Relaxed structures: Ga2PBi

One point defect at a time was put into Ga2PBi: P vacancy; Bi vacancy; P-on-Bi antisite. The perfect cell has 32 atoms. Its lattice was held, and the atoms relaxed.

A neutral P vacancy in Ga2PBi (I-42d), 32-atom cell, relaxed in r2SCAN:
{"group": "I-4", "cell": {"a": 8.348, "c": 23.257}, "sites": [["Bi", "4e", 0, 0, 0.2395], ["Bi", "4f", 0, 0.5, 0.0019], ["Bi", "8g", 0.2437, 0.2526, 0.3745], ["Ga", "8g", 0.0154, 0.6711, 0.8142], ["Ga", "8g", 0.0213, 0.2242, 0.5621], ["Ga", "8g", 0.0272, 0.736, 0.3087], ["Ga", "8g", 0.0319, 0.223, 0.0645], ["P", "2a", 0, 0, 0], ["P", "2b", 0, 0, 0.5], ["P", "2c", 0, 0.5, 0.25], ["P", "8g", 0.241, 0.2527, 0.6268]]}

A neutral P vacancy in Ga2PBi (I-42d), 32-atom cell, relaxed in PBEsol:
{"group": "I-4", "cell": {"a": 8.329, "c": 23.156}, "sites": [["Bi", "4e", 0, 0, 0.2385], ["Bi", "4f", 0, 0.5, 0.0036], ["Bi", "8g", 0.2469, 0.7475, 0.1264], ["Ga", "8g", 0.0165, 0.6673, 0.81], ["Ga", "8g", 0.0213, 0.2256, 0.5622], ["Ga", "8g", 0.0266, 0.7361, 0.3088], ["Ga", "8g", 0.0344, 0.2207, 0.0656], ["P", "2a", 0, 0, 0], ["P", "2b", 0, 0, 0.5], ["P", "2c", 0, 0.5, 0.25], ["P", "8g", 0.2391, 0.255, 0.6282]]}

A neutral Bi vacancy in Ga2PBi (I-42d), 32-atom cell, relaxed in r2SCAN:
31
Lattice="-5.9026 -5.9026 0 -5.9026 5.9026 0 0 -5.9026 -11.6283" pbc="T T T"
P -8.864 -8.829 -11.615
Bi -11.789 -5.875 -11.595
P -3.184 -8.74 -11.459
Bi -5.915 -5.907 -11.55
Ga -2.033 -4.687 -10.339
Ga -7.759 -4.386 -10.266
Ga -4.178 -1.503 -10.102
Ga -4.614 -7.512 -9.678
P -8.76 -5.945 -8.765
Bi -5.945 -3.008 -8.71
P -3.042 -5.91 -8.636
Ga -6.897 -7.248 -7.711
Ga -7.344 -1.168 -7.306
Ga -10.056 -4.873 -7.142
Ga -4.369 -4.614 -7.135
Bi -2.746 -2.808 -5.972
P -5.903 -5.908 -5.865
Bi -8.891 -2.861 -5.797
P -5.883 0.048 -5.843
Ga -7.11 -4.439 -4.405
Ga -4.625 -1.468 -4.432
Ga -7.108 1.538 -4.37
Ga -10.683 -1.413 -4.301
P -5.896 -2.929 -2.964
Bi -8.86 0.04 -2.887
Bi -2.97 0.037 -2.898
P -5.974 3.001 -2.834
Ga -7.345 -1.725 -1.461
Ga -4.445 -4.069 -1.438
Ga -4.475 1.764 -1.434
Ga -1.62 -1.731 -1.329

A neutral Bi vacancy in Ga2PBi (I-42d), 32-atom cell, relaxed in PBEsol:
31
Lattice="-5.8897 -5.8897 0 -5.8897 5.8897 0 0 -5.8897 -11.5781" pbc="T T T"
Bi -11.747 -5.858 -11.562
P -2.952 -2.933 -11.563
P -3.164 -8.762 -11.396
Bi -5.77 -6.058 -11.377
Ga -2.121 -4.796 -10.346
Ga -7.682 -4.457 -10.3
Ga -4.157 -1.512 -10.036
Ga -4.62 -7.865 -9.358
P -8.766 -5.874 -8.741
Bi -5.976 -2.992 -8.67
P -3.095 -6.022 -8.595
Ga -7.027 -7.134 -7.581
Ga -10.188 -4.431 -7.46
Ga -4.378 -4.632 -7.158
Ga -7.3 -1.089 -7.217
Bi -2.779 -2.822 -5.945
P -5.802 0.228 -5.928
P -5.871 -5.911 -5.811
Bi -8.814 -2.828 -5.746
Ga -4.622 -1.343 -4.499
Ga -7.06 -4.42 -4.373
Ga -7.074 1.542 -4.362
Ga -10.631 -1.439 -4.243
P -5.85 -2.866 -3.006
Bi -8.811 0.038 -2.856
Bi -2.946 0.048 -2.891
P -5.965 2.968 -2.776
Ga -4.419 -4.025 -1.468
Ga -7.287 -1.733 -1.43
Ga -4.478 1.709 -1.374
Ga -1.628 -1.741 -1.308

A neutral P-on-Bi antisite in Ga2PBi (I-42d), 32-atom cell, relaxed in r2SCAN:
{"group": "I-4", "cell": {"a": 8.348, "c": 23.257}, "sites": [["Bi", "2a", 0, 0, 0], ["Bi", "2b", 0, 0, 0.5], ["Bi", "2d", 0, 0.5, 0.75], ["Bi", "8g", 0.2472, 0.2518, 0.1262], ["Ga", "8g", 0.0186, 0.2485, 0.3066], ["Ga", "8g", 0.0228, 0.7237, 0.0612], ["Ga", "8g", 0.0245, 0.2239, 0.8128], ["Ga", "8g", 0.0269, 0.7321, 0.5657], ["P", "2c", 0, 0.5, 0.25], ["P", "4e", 0, 0, 0.2499], ["P", "4f", 0, 0.5, 0.504], ["P", "8g", 0.2425, 0.7434, 0.1274]]}

A neutral P-on-Bi antisite in Ga2PBi (I-42d), 32-atom cell, relaxed in PBEsol:
{"group": "I-4", "cell": {"a": 8.329, "c": 23.156}, "sites": [["Bi", "2a", 0, 0, 0], ["Bi", "2b", 0, 0, 0.5], ["Bi", "2d", 0, 0.5, 0.75], ["Bi", "8g", 0.2472, 0.2518, 0.1261], ["Ga", "8g", 0.0187, 0.2486, 0.3064], ["Ga", "8g", 0.0234, 0.723, 0.0611], ["Ga", "8g", 0.0249, 0.2234, 0.8129], ["Ga", "8g", 0.0277, 0.7318, 0.5659], ["P", "2c", 0, 0.5, 0.25], ["P", "4e", 0, 0, 0.2501], ["P", "4f", 0, 0.5, 0.5043], ["P", "8g", 0.2423, 0.7429, 0.1275]]}
